Relaxed structures: Sc3Ga3Al2N8

One point defect at a time was put into Sc3Ga3Al2N8: N vacancy (next to 1 Al, 2 Ga and 1 Sc); Al vacancy (site 1 of 2); Sc-on-Ga antisite (site 2 of 2). The perfect cell has 32 atoms. Its lattice was held, and the atoms relaxed.

A neutral N vacancy (next to 1 Al, 2 Ga and 1 Sc) in Sc3Ga3Al2N8 (P-4), 32-atom cell, spin-polarized, relaxed in r2SCAN:
31
Lattice="4.6148 4.6148 0 4.6148 -4.6148 0 0 4.6148 -9.1774" pbc="T T T"
Al 4.611 0.007 -9.17
Al 4.614 4.619 -9.17
Sc 2.325 6.928 -9.169
Sc 6.881 6.928 -9.16
N 3.488 1.076 -8.064
N 1.083 3.569 -7.994
N 5.753 3.582 -8.045
N 3.502 5.663 -8.005
Sc 4.625 2.314 -6.84
Ga 2.305 4.598 -6.846
Ga 6.99 4.588 -6.828
Sc 4.518 6.955 -6.734
N 5.794 1.051 -5.662
N 5.806 5.68 -5.666
N 3.425 3.532 -5.643
Ga 6.986 2.299 -4.66
Ga 2.293 2.307 -4.62
Al 4.627 4.6 -4.598
Al 4.662 0.099 -4.539
N 5.64 -1.198 -3.569
N 5.722 3.403 -3.566
N 3.519 1.203 -3.54
N 8.167 1.154 -3.505
Sc 2.302 -0.01 -2.352
Sc 6.917 -0.021 -2.352
Ga 4.595 -2.318 -2.313
Ga 4.634 2.315 -2.34
N 5.644 1.118 -1.161
N 3.591 3.485 -1.156
N 3.561 -1.127 -1.133
N 1.052 1.132 -1.141

A neutral N vacancy (next to 1 Al, 2 Ga and 1 Sc) in Sc3Ga3Al2N8 (P-4), 32-atom cell, spin-polarized, relaxed in PBEsol:
31
Lattice="4.6064 4.6064 0 4.6064 -4.6064 0 0 4.6064 -9.1668" pbc="T T T"
Al 4.608 4.61 -9.154
Al 9.209 4.601 -9.159
Sc 2.322 6.917 -9.158
Sc 6.873 6.895 -9.139
N 3.474 1.04 -8.032
N 1.086 3.542 -7.983
N 5.743 3.56 -8.028
N 3.504 5.67 -7.989
Sc 4.61 2.298 -6.837
Ga 2.306 4.592 -6.844
Ga 6.965 4.555 -6.798
Sc 4.529 6.948 -6.709
N 5.787 1.059 -5.668
N 5.803 5.672 -5.668
N 3.424 3.52 -5.643
Ga 6.936 2.331 -4.681
Al 4.65 0.082 -4.559
Ga 2.298 2.302 -4.608
Al 4.613 4.6 -4.598
N 5.649 -1.191 -3.552
N 5.705 3.416 -3.552
N 3.512 1.19 -3.527
N 8.143 1.198 -3.543
Sc 6.914 0 -2.363
Ga 4.59 -2.305 -2.31
Sc 2.3 -0.011 -2.336
Ga 4.621 2.309 -2.338
N 5.644 1.115 -1.163
N 3.57 3.484 -1.165
N 3.545 -1.134 -1.118
N 1.053 1.129 -1.136

A neutral Al vacancy (site 1 of 2) in Sc3Ga3Al2N8 (P-4), 32-atom cell, spin-polarized, relaxed in r2SCAN (doubtful: the cell, or its vacuum, may be too small for this result):
{"group": "I-4", "cell": {"a": 6.526, "c": 18.355}, "sites": [["Al", "2b", 0, 0, 0.5], ["Al", "4e", 0, 0, 0.2415], ["Ga", "2c", 0, 0.5, 0.25], ["Ga", "2d", 0, 0.5, 0.75], ["Ga", "8g", 0.2337, 0.2371, 0.6327], ["N", "8g", 0.0058, 0.2257, 0.5646], ["N", "8g", 0.0109, 0.7486, 0.8118], ["N", "8g", 0.0119, 0.7655, 0.2987], ["N", "8g", 0.0218, 0.3147, 0.0782], ["Sc", "4f", 0, 0.5, 0.5093], ["Sc", "8g", 0.2338, 0.2487, 0.3687]]}

A neutral Al vacancy (site 1 of 2) in Sc3Ga3Al2N8 (P-4), 32-atom cell, spin-polarized, relaxed in PBEsol (doubtful: the cell, or its vacuum, may be too small for this result):
{"group": "I-4", "cell": {"a": 6.514, "c": 18.334}, "sites": [["Al", "2b", 0, 0, 0.5], ["Al", "4e", 0, 0, 0.2409], ["Ga", "2c", 0, 0.5, 0.25], ["Ga", "2d", 0, 0.5, 0.75], ["Ga", "8g", 0.2328, 0.2358, 0.6328], ["N", "8g", 0.0043, 0.2259, 0.5648], ["N", "8g", 0.0103, 0.7478, 0.8126], ["N", "8g", 0.0106, 0.7659, 0.2985], ["N", "8g", 0.0218, 0.3214, 0.0788], ["Sc", "4f", 0, 0.5, 0.5101], ["Sc", "8g", 0.2331, 0.2494, 0.3688]]}

A neutral Sc-on-Ga antisite (site 2 of 2) in Sc3Ga3Al2N8 (P-4), 32-atom cell, relaxed in r2SCAN:
{"group": "I-4", "cell": {"a": 6.526, "c": 18.355}, "sites": [["Al", "2a", 0, 0, 0], ["Al", "2b", 0, 0, 0.5], ["Al", "4e", 0, 0, 0.2485], ["Ga", "2c", 0, 0.5, 0.25], ["Ga", "8g", 0.2485, 0.7494, 0.374], ["N", "8g", 0.0084, 0.2327, 0.5629], ["N", "8g", 0.0103, 0.7639, 0.8114], ["N", "8g", 0.0127, 0.2377, 0.0604], ["N", "8g", 0.0132, 0.755, 0.3071], ["Sc", "2d", 0, 0.5, 0.75], ["Sc", "4f", 0, 0.5, 0.5023], ["Sc", "8g", 0.2447, 0.7459, 0.1265]]}

A neutral Sc-on-Ga antisite (site 2 of 2) in Sc3Ga3Al2N8 (P-4), 32-atom cell, relaxed in PBEsol:
{"group": "I-4", "cell": {"a": 6.514, "c": 18.334}, "sites": [["Al", "2a", 0, 0, 0], ["Al", "2b", 0, 0, 0.5], ["Al", "4e", 0, 0, 0.2486], ["Ga", "2c", 0, 0.5, 0.25], ["Ga", "8g", 0.2486, 0.7497, 0.374], ["N", "8g", 0.0074, 0.2338, 0.5629], ["N", "8g", 0.0095, 0.763, 0.8115], ["N", "8g", 0.0121, 0.2386, 0.0605], ["N", "8g", 0.0125, 0.7547, 0.3074], ["Sc", "2d", 0, 0.5, 0.75], ["Sc", "4f", 0, 0.5, 0.5022], ["Sc", "8g", 0.2448, 0.7461, 0.1264]]}
